Crystal record: La3HfN2 (I4/mmm)

La3HfN2 was built from La3SnO2 (I4/mmm) by replacing O by N, then replacing Sn by Hf.

VASP relaxed the cell in r2SCAN, with PBE PAW potentials (N, La, Hf_pv), a 520 eV cutoff, Gaussian smearing of 0.1 eV. That geometry also served for the hybrid HSE06 (VASP) and RPA@r2SCAN (VASP). A copy was also relaxed with PBEsol (VASP).

Computing times, on virtual CPUs of a shared Intel Xeon server
Method | k-points | One run
r2SCAN (VASP) | 8×8×8 | 5.2 min on 2 CPUs
PBEsol (VASP) | 8×8×8 | 3.3 min on 1 CPU
revTPSS (VASP) | 8×8×8 | 14 min on 1 CPU
mBEEF (VASP) | 8×8×8 | 3.4 min on 2 CPUs
HSE06 (VASP) | 6×6×6 | 12 min on 8 CPUs
M06-SX (VASP) | 6×6×6 | 22 min on 8 CPUs
RPA@r2SCAN (VASP) | n/a | 4.6 h on 16 CPUs
One run is the wall time to compute the 6-atom cell from scratch, at fixed geometry with those k-points, plus any analysis of its bands, orbitals and charges, which differs between methods. HSE06 (VASP) takes its exact exchange from every second k-point along each axis. M06-SX (VASP) takes its exact exchange from every second k-point along each axis. The RPA's time for a cell covers about twenty starts of its program, on the primitive cell and several k-meshes, which count as one run.

The cell's proportions changed by 42% as it relaxed. The RPA's numerical error is about 5 meV per atom in a crystal with a clear gap and 15 in one without, or at times three times that, so it doesn't resolve smaller differences. HSE06 tends to make a metal's bands too wide and its moments too large, so a GGA is often nearer to measurement. The density of states is a broadened average over interpolated bands, and can be 20% or more from the value at the Fermi level itself.

Property | Method and value
Formation energy (eV/atom) | r2SCAN gives −1.071, PBEsol gives −0.999, RPA@r2SCAN gives −0.890
Volume per atom (Å³) | r2SCAN gives 22.19, PBEsol gives 21.33
Density of states at E_F (states/eV per atom) | r2SCAN gives 0.87, HSE06 gives 0.64, PBEsol gives 0.85

It has no band gap in r2SCAN, and the states at the Fermi level are mainly La d and Hf d. It has none in HSE06 or M06-SX either.

At 0 K, the machine-learned potential PET-OMat-S finds no imaginary vibration in a supercell of 48 atoms.

data_La3HfN2
_symmetry_space_group_name_H-M 'I4/mmm'
_symmetry_Int_Tables_number 139
_cell_length_a 5.34
_cell_length_b 5.34
_cell_length_c 9.338
_cell_angle_alpha 90
_cell_angle_beta 90
_cell_angle_gamma 90
loop_
_atom_site_label
_atom_site_fract_x
_atom_site_fract_y
_atom_site_fract_z
N1 0 0 0.273
Hf1 0 0 0.5
La1 0 0 0
La2 0 0.5 0.25